Relaxed structures: HfZrN2

Biaxial strain was applied to HfZrN2 in the (001) plane. Positive strain is tensile. The atoms and the rest of the lattice relaxed, so that the only stress is the imposed one.

HfZrN2 (P4/mmm), +2.4% biaxial strain in the (001) plane, relaxed in PBEsol (GPAW):
{"group": "P4/mmm", "cell": {"a": 3.278, "c": 4.478}, "sites": [["Hf", "1a", 0, 0, 0], ["N", "1b", 0, 0, 0.5], ["N", "1c", 0.5, 0.5, 0], ["Zr", "1d", 0.5, 0.5, 0.5]]}

HfZrN2 (P4/mmm), +2.4% biaxial strain in the (001) plane, other dimensions held, relaxed in PBEsol (GPAW):
{"group": "P4/mmm", "cell": {"a": 3.278, "c": 4.522}, "sites": [["Hf", "1a", 0, 0, 0], ["N", "1b", 0, 0, 0.5], ["N", "1c", 0.5, 0.5, 0], ["Zr", "1d", 0.5, 0.5, 0.5]]}
